Relaxed structures: EuCuGa3

In EuCuGa3, one Ga atom in 15 (5-fold site) was replaced by Si or Pb. All runs used one cell of 25 atoms, in which the atoms and the lattice relaxed.

EuCuGa3 (I4mm), spin-polarized, not the ground state, relaxed in PBEsol:
{"group": "I4mm", "cell": {"a": 4.182, "c": 10.406}, "sites": [["Cu", "2a", 0, 0, 0.6235], ["Eu", "2a", 0, 0, 0.9948], ["Ga", "2a", 0, 0, 0.3963], ["Ga", "4b", 0, 0.5, 0.2427]]}

EuCuGa3 (I4mm), spin-polarized, not the ground state, relaxed in r2SCAN:
{"group": "I4mm", "cell": {"a": 4.22, "c": 10.525}, "sites": [["Cu", "2a", 0, 0, 0.6232], ["Eu", "2a", 0, 0, 0.996], ["Ga", "2a", 0, 0, 0.3948], ["Ga", "4b", 0, 0.5, 0.2429]]}

Si substituting for Ga (5-fold site) in EuCuGa3 (I4mm), 1 in 15, spin-polarized, not the ground state, relaxed in PBEsol:
{"group": "I4", "cell": {"a": 9.322, "c": 10.391}, "sites": [["Cu", "2a", 0, 0, 0.6167], ["Cu", "8c", 0.1006, 0.7004, 0.1243], ["Eu", "2a", 0, 0, 0.9946], ["Eu", "8c", 0.0991, 0.7016, 0.4939], ["Ga", "4b", 0, 0.5, 0.243], ["Ga", "8c", 0.0985, 0.1978, 0.2439], ["Ga", "8c", 0.0988, 0.1987, 0.7424], ["Ga", "8c", 0.0997, 0.7, 0.8969], ["Si", "2a", 0, 0, 0.3971]]}

Si substituting for Ga (5-fold site) in EuCuGa3 (I4mm), 1 in 15, spin-polarized, not the ground state, relaxed in r2SCAN:
{"group": "I4", "cell": {"a": 9.414, "c": 10.501}, "sites": [["Cu", "2a", 0, 0, 0.6157], ["Cu", "8c", 0.1008, 0.7004, 0.1243], ["Eu", "2a", 0, 0, 0.9955], ["Eu", "8c", 0.0993, 0.7009, 0.4953], ["Ga", "4b", 0, 0.5, 0.2434], ["Ga", "8c", 0.0981, 0.1973, 0.244], ["Ga", "8c", 0.0983, 0.1985, 0.7427], ["Ga", "8c", 0.1003, 0.6999, 0.8954], ["Si", "2a", 0, 0, 0.3954]]}

Pb substituting for Ga (5-fold site) in EuCuGa3 (I4mm), 1 in 15, spin-polarized, not the ground state, relaxed in PBEsol:
{"group": "I4", "cell": {"a": 9.455, "c": 10.498}, "sites": [["Cu", "2a", 0, 0, 0.6418], ["Cu", "8c", 0.1005, 0.6966, 0.1231], ["Eu", "2a", 0, 0, 0.9955], ["Eu", "8c", 0.101, 0.6946, 0.4953], ["Ga", "4b", 0, 0.5, 0.2445], ["Ga", "8c", 0.1003, 0.7002, 0.8975], ["Ga", "8c", 0.1007, 0.2033, 0.7459], ["Ga", "8c", 0.1062, 0.2114, 0.2323], ["Pb", "2a", 0, 0, 0.3969]]}

Pb substituting for Ga (5-fold site) in EuCuGa3 (I4mm), 1 in 15, spin-polarized, not the ground state, relaxed in r2SCAN:
{"group": "I4", "cell": {"a": 9.544, "c": 10.617}, "sites": [["Cu", "2a", 0, 0, 0.6418], ["Cu", "8c", 0.1003, 0.6972, 0.1229], ["Eu", "2a", 0, 0, 0.9974], ["Eu", "8c", 0.1009, 0.6952, 0.4962], ["Ga", "4b", 0, 0.5, 0.2442], ["Ga", "8c", 0.0991, 0.7004, 0.8962], ["Ga", "8c", 0.1013, 0.2032, 0.7458], ["Ga", "8c", 0.1067, 0.2124, 0.2332], ["Pb", "2a", 0, 0, 0.3952]]}
